Relaxed structures: CsW2Se6

In CsW2Se6, every W atom was replaced by Mo or Sb. Each began in the structure of CsW2Se6, and the atoms and the lattice relaxed within its symmetry.

CsSb2Se6 (Fd-3m), held on the lattice of CsW2Se6, relaxed in PBE (VASP):
{"group": "Fd-3m", "origin": 2, "cell": {"a": 13.276}, "sites": [["Cs", "8b", 0.125, 0.125, 0.625], ["Sb", "16c", 0, 0, 0], ["Se", "48f", 0.0948, 0.375, 0.375]]}
